Relaxed structures: Mg14GaSn

One point defect at a time was put into Mg14GaSn: Mg vacancy (site 6 of 7); Mg vacancy (site 7 of 7); Mg interstitial. The perfect cell has 32 atoms. Its lattice was held, and the atoms relaxed.

A neutral Mg vacancy (site 6 of 7) in Mg14GaSn (Amm2), 32-atom cell, relaxed in r2SCAN:
31
Lattice="0 -6.5546 0 10.0871 0 0 0 0 10.7165" pbc="T T T"
Mg 0 -3.248 0.071
Mg 0 -0.019 0.07
Mg 2.575 -4.931 0.864
Mg 7.512 -4.931 0.864
Mg 2.768 -1.556 0.877
Mg 7.32 -1.556 0.877
Mg 5.044 -5.067 2.665
Mg 0 -4.893 2.746
Mg 0 -1.66 2.712
Mg 2.674 -3.245 3.53
Mg 7.413 -3.245 3.53
Mg 2.525 -0.023 3.543
Mg 7.562 -0.023 3.543
Ga 5.044 -3.351 5.341
Sn 5.044 -0.099 5.307
Mg 0 -6.552 5.422
Mg 0 -3.269 5.394
Mg 2.591 -4.891 6.184
Mg 7.496 -4.891 6.184
Mg 2.599 -1.688 6.209
Mg 7.488 -1.688 6.209
Mg 5.044 -4.893 7.999
Mg 0 -4.906 8.078
Mg 0 -1.628 8.066
Mg 5.044 -1.62 8.095
Mg 2.542 -6.537 8.898
Mg 7.545 -6.537 8.898
Mg 2.51 -3.265 8.899
Mg 7.577 -3.265 8.899
Ga 5.044 -6.425 10.59
Sn 5.044 -3.335 10.705

A neutral Mg vacancy (site 6 of 7) in Mg14GaSn (Amm2), 32-atom cell, relaxed in PBEsol:
31
Lattice="0 -6.4933 0 10.1541 0 0 0 0 10.7161" pbc="T T T"
Mg 0 -3.214 0.053
Mg 0 -0.015 0.056
Mg 2.591 -4.874 0.868
Mg 7.563 -4.874 0.868
Mg 2.789 -1.538 0.894
Mg 7.365 -1.538 0.894
Mg 5.077 -5.052 2.645
Mg 0 -4.841 2.727
Mg 0 -1.644 2.698
Mg 2.728 -3.207 3.538
Mg 7.427 -3.207 3.538
Mg 2.542 -0.017 3.552
Mg 7.613 -0.017 3.552
Sn 5.077 -0.114 5.298
Mg 0 -6.488 5.404
Ga 5.077 -3.321 5.358
Mg 0 -3.239 5.374
Mg 2.612 -4.849 6.194
Mg 7.542 -4.849 6.194
Mg 2.609 -1.666 6.218
Mg 7.545 -1.666 6.218
Mg 5.077 -4.855 8.002
Mg 0 -4.861 8.062
Mg 0 -1.611 8.054
Mg 5.077 -1.611 8.077
Mg 2.564 -6.479 8.909
Mg 7.59 -6.479 8.909
Mg 2.533 -3.234 8.908
Mg 7.621 -3.234 8.908
Ga 5.077 -6.391 10.587
Sn 5.077 -3.287 10.705

A neutral Mg vacancy (site 7 of 7) in Mg14GaSn (Amm2), 32-atom cell, relaxed in r2SCAN:
31
Lattice="0 -6.5546 0 10.0871 0 0 0 0 10.7165" pbc="T T T"
Mg 10.077 -3.271 0.071
Mg 10.081 -0.008 0.054
Mg 2.596 -4.957 0.847
Mg 7.511 -4.949 0.849
Mg 7.483 -1.593 0.84
Mg 2.614 -1.601 0.856
Mg 0.021 -4.923 2.739
Mg 5.063 -4.938 2.701
Mg 0.032 -1.653 2.743
Mg 5.055 -1.653 2.738
Mg 7.562 -3.281 3.532
Mg 7.585 -0.007 3.537
Mg 2.537 -6.553 3.591
Mg 2.592 -3.34 3.609
Ga 5.077 -3.277 5.31
Mg 0.034 -6.548 5.446
Sn 5.015 -6.505 5.361
Mg 0.037 -3.306 5.43
Mg 7.504 -4.88 6.183
Mg 2.647 -1.753 6.197
Mg 7.479 -1.667 6.179
Mg 4.925 -4.842 7.903
Mg 10.068 -4.917 8.079
Mg 5.027 -1.609 8.067
Mg 10.064 -1.629 8.067
Mg 2.524 -6.536 8.848
Mg 7.489 -6.524 8.886
Mg 2.479 -3.281 8.876
Mg 7.542 -3.275 8.876
Ga 5.036 -6.529 10.657
Sn 5.046 -3.295 10.694

A neutral Mg vacancy (site 7 of 7) in Mg14GaSn (Amm2), 32-atom cell, relaxed in PBEsol:
31
Lattice="0 -6.4933 0 10.1541 0 0 0 0 10.7161" pbc="T T T"
Mg 10.147 -0.006 0.037
Mg 10.143 -3.242 0.053
Mg 7.534 -1.582 0.849
Mg 2.614 -4.909 0.858
Mg 7.558 -4.898 0.859
Mg 2.628 -1.592 0.867
Mg 0.02 -4.876 2.724
Mg 5.097 -4.888 2.697
Mg 0.032 -1.638 2.728
Mg 5.089 -1.635 2.726
Mg 7.606 -3.249 3.542
Mg 7.63 -0.005 3.545
Mg 2.618 -3.315 3.629
Mg 2.558 0 3.606
Ga 5.117 -3.24 5.308
Mg 0.038 -6.486 5.43
Sn 5.051 -6.448 5.356
Mg 0.039 -3.274 5.414
Mg 7.554 -4.836 6.193
Mg 2.66 -1.736 6.212
Mg 7.53 -1.645 6.191
Mg 4.954 -4.799 7.9
Mg 10.137 -4.872 8.061
Mg 5.061 -1.593 8.062
Mg 10.131 -1.614 8.055
Mg 2.546 -6.472 8.852
Mg 7.532 -6.461 8.896
Mg 2.501 -3.254 8.882
Mg 7.587 -3.244 8.883
Ga 5.068 -6.472 10.657
Sn 5.079 -3.264 10.69

A neutral Mg interstitial in Mg14GaSn (Amm2), 32-atom cell, relaxed in r2SCAN:
33
Lattice="0 -6.5546 0 10.0871 0 0 0 0 10.7165" pbc="T T T"
Mg 0.085 -3.358 0.163
Sn 5.152 -3.278 0.199
Mg 10.062 -0.106 0.206
Mg 5.227 -0.299 0.44
Mg 2.593 -5.085 0.884
Mg 7.642 -4.963 1.007
Mg 2.577 -1.777 1.005
Mg 7.71 -1.739 1.051
Mg 5.118 -5 2.766
Mg 0.071 -5.036 2.856
Mg 0.101 -1.756 2.874
Mg 5.119 -1.759 2.941
Mg 2.568 -3.444 3.611
Mg 2.616 -0.103 3.595
Mg 7.666 -0.115 3.609
Mg 7.667 -3.387 3.664
Ga 5.076 -3.442 5.032
Sn 5.182 -6.503 5.404
Mg 0.133 -3.384 5.542
Mg 0.155 -0.15 5.554
Mg 7.761 -5.056 6.249
Mg 2.793 -1.855 6.242
Mg 7.421 -1.824 6.322
Mg 2.708 -5.091 6.406
Mg 5.349 -4.012 7.508
Mg 9.944 -1.742 8.136
Mg 10.07 -4.963 8.213
Mg 4.985 -1.18 8.212
Mg 7.498 -6.436 9.029
Mg 2.526 -3.297 8.955
Mg 2.174 -0.317 8.975
Mg 7.601 -3.198 9.106
Ga 4.24 -5.371 9.304

A neutral Mg interstitial in Mg14GaSn (Amm2), 32-atom cell, relaxed in PBEsol:
33
Lattice="0 -6.4933 0 10.1541 0 0 0 0 10.7161" pbc="T T T"
Mg 0.091 -3.318 0.145
Sn 5.186 -3.261 0.191
Mg 10.125 -0.086 0.186
Mg 5.29 -0.257 0.449
Mg 2.621 -5.028 0.898
Mg 7.692 -4.907 1.024
Mg 2.608 -1.744 0.989
Mg 7.768 -1.717 1.052
Mg 0.075 -4.976 2.843
Mg 5.154 -4.923 2.82
Mg 0.108 -1.731 2.852
Mg 5.156 -1.722 2.895
Mg 2.589 -3.388 3.616
Mg 2.643 -0.092 3.605
Mg 7.718 -0.116 3.623
Mg 7.702 -3.343 3.687
Ga 5.071 -3.255 5.082
Sn 5.219 -6.484 5.417
Mg 0.132 -3.353 5.521
Mg 0.178 -0.147 5.531
Mg 7.859 -5.046 6.231
Mg 2.758 -1.815 6.264
Mg 7.476 -1.821 6.346
Mg 2.745 -5.028 6.397
Mg 5.456 -4.104 7.482
Mg 9.986 -1.726 8.121
Mg 10.135 -4.92 8.195
Mg 4.997 -1.266 8.242
Mg 7.516 -6.38 9.024
Mg 2.532 -3.284 8.956
Mg 2.164 -0.329 8.962
Mg 7.648 -3.184 9.117
Ga 4.238 -5.347 9.294
